Relaxed structures: Pt

In pure Pt, a fraction x of the Pt atoms was replaced by Cu. Every composition used one cell of 4 atoms, and the atoms and the lattice relaxed.

Pt (Fm-3m), relaxed in PBE (VASP):
{"group": "Fm-3m", "cell": {"a": 3.967}, "sites": [["Pt", "4a", 0, 0, 0]]}

CuPt3 (Pm-3m), relaxed in PBE (VASP):
{"group": "Pm-3m", "cell": {"a": 3.894}, "sites": [["Cu", "1a", 0, 0, 0], ["Pt", "3c", 0, 0.5, 0.5]]}

CuPt3 (Pm-3m), relaxed in LDA (Quantum ESPRESSO):
{"group": "Pm-3m", "cell": {"a": 3.811}, "sites": [["Cu", "1a", 0, 0, 0], ["Pt", "3c", 0, 0.5, 0.5]]}

CuPt (P4/mmm), relaxed in PBE (VASP):
{"group": "P4/mmm", "cell": {"a": 2.768, "c": 3.626}, "sites": [["Cu", "1d", 0.5, 0.5, 0.5], ["Pt", "1a", 0, 0, 0]]}

CuPt (P4/mmm), relaxed in LDA (Quantum ESPRESSO):
{"group": "P4/mmm", "cell": {"a": 2.716, "c": 3.494}, "sites": [["Cu", "1d", 0.5, 0.5, 0.5], ["Pt", "1a", 0, 0, 0]]}

Cu3Pt (Pm-3m), relaxed in PBE (VASP):
{"group": "Pm-3m", "cell": {"a": 3.73}, "sites": [["Cu", "3d", 0, 0, 0.5], ["Pt", "1b", 0.5, 0.5, 0.5]]}

Cu3Pt (Pm-3m), relaxed in LDA (Quantum ESPRESSO):
{"group": "Pm-3m", "cell": {"a": 3.626}, "sites": [["Cu", "3d", 0, 0, 0.5], ["Pt", "1b", 0.5, 0.5, 0.5]]}
